Relaxed structures: CaOsO2S

In CaOsO2S, every S atom was replaced by Se or Te. Each began in the structure of CaOsO2S, and the atoms and the lattice relaxed within its symmetry.

CaOsO2Se (P4/mmm), held on the lattice of CaOsO2S, spin-polarized, relaxed in PBE (Quantum ESPRESSO):
{"group": "P4/mmm", "cell": {"a": 3.845, "c": 5.305}, "sites": [["Ca", "1a", 0, 0, 0], ["O", "2e", 0, 0.5, 0.5], ["Os", "1d", 0.5, 0.5, 0.5], ["Se", "1c", 0.5, 0.5, 0]]}
